Relaxed structures: In2Al3Sb5

In In2Al3Sb5, one Al atom in 9 (site 1 of 3) was replaced by Si, Sn or Pb. All runs used one cell of 30 atoms, in which the atoms and the lattice relaxed.

Pb substituting for Al (site 1 of 3) in In2Al3Sb5 (Cm), 1 in 9, relaxed in PBE:
30
Lattice="-6.8463 -3.9505 0 -6.8482 3.9538 -0.0001 2.2826 -1.3177 -18.5317" pbc="T T T"
In -4.563 -5.226 -18.502
In -6.883 -1.337 -18.502
In -2.252 -1.334 -18.503
Sb -11.409 -1.303 -15.63
Sb -6.856 -1.324 -15.63
Sb -2.278 -1.319 -15.631
Al -4.566 -2.628 -14.806
Al -6.844 1.317 -14.831
Al -2.289 1.316 -14.806
Sb -4.562 -2.631 -12.115
Sb -6.843 1.317 -12.149
Sb -2.284 1.315 -12.115
In -9.118 0.007 -11.096
In -4.576 0.007 -11.086
In 0.001 -0.013 -11.096
Sb -9.11 0.013 -8.221
Sb -4.585 0.013 -8.214
Sb 0.001 -0.023 -8.221
Al -11.383 -1.298 -7.413
Al -6.847 -1.349 -7.413
Al -2.31 -1.301 -7.414
Sb -6.844 -1.563 -4.713
Sb -11.196 -1.193 -4.713
Sb -2.496 -1.193 -4.712
Al -9.128 -2.63 -3.753
Al -4.566 -2.635 -3.753
Pb -6.848 1.32 -3.836
Sb -4.564 -2.633 -1.063
Sb -2.283 1.317 -1.063
Sb -6.851 1.321 -0.876
